Relaxed structures: Cr2S3

One point defect at a time was put into Cr2S3: Cr vacancy (site 2 of 3); Cr vacancy (site 3 of 3); B interstitial. The perfect cell has 30 atoms. Its lattice was held, and the atoms relaxed.

A neutral Cr vacancy (site 2 of 3) in Cr2S3 (R-3), 30-atom cell, spin-polarized, relaxed in PBEsol (GPAW):
{"group": "P-3", "cell": {"a": 5.788, "c": 16.26}, "sites": [["Cr", "1a", 0, 0, 0], ["Cr", "2c", 0, 0, 0.336], ["Cr", "2d", "1/3", "2/3", 0.003], ["Cr", "2d", "1/3", "2/3", 0.3327], ["Cr", "2d", "1/3", "2/3", 0.6599], ["Cr", "2d", "1/3", "2/3", 0.8303], ["S", "6g", 0.0006, 0.3303, 0.5829], ["S", "6g", 0.003, 0.6701, 0.7488], ["S", "6g", 0.0034, 0.3362, 0.9167]]}

A neutral Cr vacancy (site 3 of 3) in Cr2S3 (R-3), 30-atom cell, spin-polarized, relaxed in PBEsol (GPAW):
{"group": "P-3", "cell": {"a": 5.788, "c": 16.26}, "sites": [["Cr", "1b", 0, 0, 0.5], ["Cr", "2c", 0, 0, 0.3278], ["Cr", "2d", "1/3", "2/3", 0.0026], ["Cr", "2d", "1/3", "2/3", 0.3314], ["Cr", "2d", "1/3", "2/3", 0.6659], ["Cr", "2d", "1/3", "2/3", 0.8399], ["S", "6g", 0.0008, 0.6702, 0.4149], ["S", "6g", 0.0026, 0.666, 0.752], ["S", "6g", 0.0075, 0.3397, 0.9197]]}

A neutral B interstitial in Cr2S3 (R-3), 30-atom cell, spin-polarized, relaxed in PBEsol (GPAW):
31
Lattice="2.894 -5.0125 0 -2.894 -5.0125 0 0 0 -16.2603" pbc="T T T"
Cr 0 -3.342 -16.18
S 0.903 -8.413 -14.744
S -1.95 -6.601 -14.744
S 1.046 -5.036 -14.744
B 0 0 -14.694
Cr 0 -6.683 -13.415
S -0.964 -8.323 -12.077
S 1.902 -6.698 -12.077
S -0.938 -5.029 -12.077
Cr 0 0 -10.796
Cr 0 -6.683 -10.671
Cr 0 -3.342 -10.729
S 0.977 -5.006 -9.397
S -1.93 -3.355 -9.397
S 0.953 -1.663 -9.397
Cr 0 0 -8.069
S -0.961 -8.353 -6.754
S 1.926 -6.681 -6.754
S -0.965 -5.017 -6.754
Cr 0 -3.342 -5.464
Cr 0 -6.683 -5.414
Cr 0 0 -5.372
S 0.966 -5.005 -4.069
S -1.923 -3.346 -4.069
S 0.958 -1.674 -4.069
Cr 0 -3.342 -2.779
S -0.861 -4.99 -1.365
S 1.858 -3.263 -1.365
S -0.997 -1.772 -1.365
Cr 0 0 -0.471
Cr 0 -6.683 -0.047
